Computed properties of Cu2Ag (P4/nmm)

This crystal was built from Cu2Sn (P4/nmm) by replacing Sn by Ag.

How was it computed?
r2SCAN: meta-GGA DFT, gave the structure
HSE06: hybrid DFT, relaxed for itself

Computing times, on virtual CPUs of a shared AMD EPYC server
Method | k-points | One run
r2SCAN | 10×10×6 | 64 s on 1 CPU
r2SCAN+SOC | 10×10×6 | 2.8 min on 2 CPUs
HSE06 | 8×8×5 | 67 s on 4 CPUs
One run is the wall time to compute the 6-atom cell from scratch, at fixed geometry with those k-points, plus any analysis of its bands, orbitals and charges, which differs between methods.

A machine-learned potential finds that this structure, once disturbed, distorts and gains at least 69 meV per atom. The plasma energy is the unscreened one, from the bands' slopes on the Fermi surface, which was sampled on a fine grid of its own, and not on the k-mesh. It is not the plasmon's energy, which is shifted by transitions between bands. Among metals that have been measured, Drude fits to optical data mostly come within 10% of such values for simple and noble metals. They are up to about 40% lower for transition metals and their compounds, and lower still for strongly correlated ones. The mean over directions is a root mean square. The product ρλ of resistivity and mean free path follows from the Fermi surface alone, which was sampled on a fine grid of its own, and not on the k-mesh. It assumes one mean free path λ for all electrons, and gives neither ρ nor λ by itself. The smaller it is, the less resistivity a thin film's or wire's surfaces add. As a guide to real films it is rough: among metals that have been measured, fits to resistivity against thickness match it for some, and are larger for most, at times tenfold. The mean over directions is a harmonic one. HSE06 tends to make a metal's bands too wide and its moments too large, so a GGA is often nearer to measurement.

Where are the atoms?
The crystal is tetragonal (P4/nmm). Its primitive cell in extended XYZ format, in Å:
6
Lattice="3.6235 0 0 0 3.6235 0 0 0 6.4085" pbc="T T T"
Cu 0 0 0
Cu 1.812 1.812 0
Cu 1.812 0 1.654
Cu 0 1.812 4.754
Ag 1.812 0 4.222
Ag 0 1.812 2.187

What does the calculation predict?
Method | Formation energy (eV/atom) | Volume per atom (Å³) | Drude plasma energy (mean over directions), in eV | Resistivity times mean free path, ρλ (mean over directions), in 10⁻¹⁶ Ω m²
r2SCAN | 0.179 | 14.02 | 8.18 | 8.40
HSE06 | 0.149 | 14.56 | n/a | n/a

It has no band gap in r2SCAN. It has none in HSE06 either.

What is known of its stability?
At 0 K, PBEsol in a DFT program finds it unstable against strain. In r2SCAN it is unstable against its elements.